Crystal record: LaY2RhPd2Si3 (Amm2)

LaY2RhPd2Si3 was modelled from LaY2RhPd2Sn3 (Amm2) by replacing Sn by Si.

How was it computed?
r2SCAN: meta-GGA DFT (VASP), gave the structure
PBEsol: plane-wave DFT (GPAW), relaxed for itself
MACE-MPA-0: machine-learned potential, relaxed for itself
LDA: plane-wave DFT (VASP), relaxed for itself

Computing times, on virtual CPUs of a shared Intel Xeon server
Method | k-points | One run
r2SCAN (VASP) | 9×5×5 | not given
PBEsol (GPAW) | 9×5×5 | 2 min on 6 CPUs
LDA (VASP) | 9×5×5 | not given
mBEEF (VASP) | 9×5×5 | not given
MACE-MPA-0 | n/a | under 1 s on 1 CPU
One run is the wall time to compute the 9-atom cell from scratch, at fixed geometry with those k-points, plus any analysis of its bands, orbitals and charges, which differs between methods.

Optical values are for the mean permittivity over polarisations, from direct transitions, broadened by 0.1 eV or more, and lack excitons, local fields and phonons. They have a k-mesh of their own (12×8×8), which can leave them a few per cent off. Free electrons have Gaussian fillings of 0.2 eV here, and an assumed damping of 0.1 eV. In tests on known metals, the reflectance of orange or red light was typically 5 points off, but up to 30 in coloured ones such as copper and gold. In tests on known crystals, the index and extinction at 193 nm were typically 0.1 off, and at times 0.6.

What does the calculation predict?
Formation energy (eV/atom): r2SCAN gives −0.933, PBEsol gives −0.932, MACE-MPA-0 gives −0.892, LDA gives −0.948
Volume per atom (Å³): r2SCAN gives 19.14, PBEsol gives 18.63, MACE-MPA-0 gives 19.51, LDA gives 18.20
Reflectance at 589 nm (%): r2SCAN gives 47.4, PBEsol gives 49.7
Refractive index at 589 nm: r2SCAN gives 3.48, PBEsol gives 3.58
Extinction coefficient at 193 nm: r2SCAN gives 2.16, PBEsol gives 2.30
Bulk modulus (GPa): MACE-MPA-0 gives 97

It has no band gap in r2SCAN.

What is known of its stability?
At 0 K, MACE-MPA-0 finds no imaginary vibration in a supercell of 18 atoms.

Where are the atoms?
The crystal is orthorhombic (Amm2). Its primitive cell in extended XYZ format, in Å:
9
Lattice="3.9238 0 0 0 6.1459 3.572 0 -6.1459 3.572" pbc="T T T"
Y 0 2.544 2.726
Y 0 -2.544 2.726
Rh 0 0 4.179
Pd 1.962 -4.03 4.202
Pd 1.962 4.03 4.202
Si 1.962 0 2.616
Si 1.962 1.45 4.98
Si 1.962 -1.45 4.98
La 0 0 0.087